Computed properties of Pb2Sn2O3S3 (Cm)

This crystal was modelled from Pb2Ti2O3S3 (Cm; itself made from PbZrO3 by substitution) by replacing Ti by Sn.

Method
We optimised the atoms and lattice with plane-wave PBEsol in VASP, keeping the symmetry. For comparison we relaxed it with the machine-learned potential MACE-MPA-0.

Computing times, on virtual CPUs of a shared server
Method | k-points | One run
PBEsol (VASP) | 8×8×4 | 2.4 min on 12 CPUs
MACE-MPA-0 | n/a | under 1 s on 1 CPU
One run is the wall time to compute the 10-atom cell from scratch, at fixed geometry with those k-points, plus any analysis of its bands, orbitals and charges, which differs between methods.

A machine-learned potential finds that this structure, once disturbed, distorts and gains at least 58 meV per atom. The density of states is a broadened average over interpolated bands, and can be 20% or more from the value at the Fermi level itself. The formation energy's elemental references include the S8 molecule.

Properties
Property | PBEsol | MACE-MPA-0
Formation energy (eV/atom) | −0.790 | −0.808
Volume per atom (Å³) | 19.81 | 21.59
Density of states at E_F (states/eV per atom) | 0.08 | n/a

It has no band gap in PBEsol, and the states at the Fermi level are mainly S p.

Stability
At 0 K, MACE-MPA-0 finds it unstable, with imaginary vibration at the zone centre (down to 33i cm⁻¹).

Structure
Monoclinic, Cm (No. 8), with a = 6.349 Å, b = 6.270 Å, c = 9.953 Å, β = 90.5°
O 4b (0.297, 0.255, 0.699), 2a (0.578, 0, 0.523)
S 4b (0.264, 0.248, 0.227), 2a (0.531, 0, 0.968)
Sn 2a (0.515, 0, 0.329), 2a (0.509, 0, 0.727)
Pb 2a (0.985, 0, 0.030), 2a (0.974, 0, 0.572)